Computed properties of Cs2KHTe2O8 (C2/m)

This crystal was built from Cs3HSe2O8 (C2/m) by replacing 33.3% of the Cs by K in an ordered pattern, then replacing Se by Te.

HSE06: hybrid DFT (our DFT code), gave the structure
G0W0@HSE06: many-body GW (VASP), at the HSE06 geometry
r2SCAN: meta-GGA DFT (our DFT code), relaxed for itself

Computing times, on virtual CPUs of a shared AMD EPYC server
Method | k-points | One run
HSE06 (our DFT code) | 5×5×4 | 63 s on 4 CPUs
r2SCAN (our DFT code) | 5×5×4 | 1.8 min on 1 CPU
r2SCAN+D3(BJ)-ATM (our DFT code) | 5×5×4 | 68 s on 1 CPU
TASK (VASP) | 5×5×4 | not given
DD-r2SCANH+SOC (our DFT code) | 3×3×2 | 5.5 min on 4 CPUs
G0W0@HSE06 (VASP) | 2×2×2 | not given
evGW0@r2SCAN (VASP) | 2×2×2 | not given
G0W0+BSE (VASP) | 4×4×3 | not given
One run is the wall time to compute the 14-atom cell from scratch, at fixed geometry with those k-points, plus any analysis of its bands, orbitals and charges, which differs between methods. One run of DD-r2SCANH+SOC (our DFT code) leaves out the run for its permittivity. The time of a method with +BSE in its name includes its semilocal bands and screening, but not the run whose gap it borrows.

A machine-learned potential finds that this structure, once disturbed, distorts and gains at least 20 meV per atom. The G0W0@HSE06 gap is rough, as its basis and k-mesh aren't fully converged. Spin-orbit coupling is left out of the properties listed below, though the crystal holds Te.

Property | Method and value
Band gap (eV) | HSE06 gives 4.83, G0W0@HSE06 gives 6.69, r2SCAN gives 3.49
Formation energy (eV/atom) | HSE06 gives −1.242, r2SCAN gives −1.362
Volume per atom (Å³) | HSE06 gives 21.08, r2SCAN gives 20.03
Harmonic-mean electron mass (m_e) | HSE06 gives 0.583, r2SCAN gives 0.616

In HSE06 the gap is nearly direct. The self-consistent evGW0@r2SCAN in the program VASP gives a band gap of 6.61 eV. Excitons were added by the Bethe-Salpeter equation (G0W0+BSE, in VASP), on PBEsol bands moved rigidly to the gap of G0W0@HSE06. In tests, such excitons' binding energies lay up to 35% above those of published calculations. The ions are held still. In a polar crystal their screening weakens the real binding, at times severalfold if it is well under 1 eV. The equation's k-mesh and limited bands can put its refractive index 5% off, or 10% near the absorption edge. Too narrow a borrowed gap puts the excitons too low by as much, and an index too high. In G0W0+BSE, the lowest direct exciton's binding energy is 2.46 eV, the lowest bright exciton's energy is 5.04 eV and the mean refractive index at 589 nm is 1.61. The binding energy counts from the smallest direct gap, and that exciton is dark or weak.

At 0 K, PBEsol in our DFT code finds it unstable, with imaginary vibration at the zone centre (down to 173i cm⁻¹).

The crystal is monoclinic, C2/m (No. 12), with a = 11.577 Å, b = 6.461 Å, c = 8.926 Å, β = 117.9°. Its sites are H 2b (0, 1/2, 0); O 4i (0.2626, 0, 0.212), 4i (0.6060, 0, 0.006), 8j (0.0116, 0.268, 0.308); Te 4i (0.4190, 0, 0.215); K 2a (0, 0, 0); Cs 4i (0.1946, 0, 0.609). Te has 4 O at 1.80 to 1.85 Å.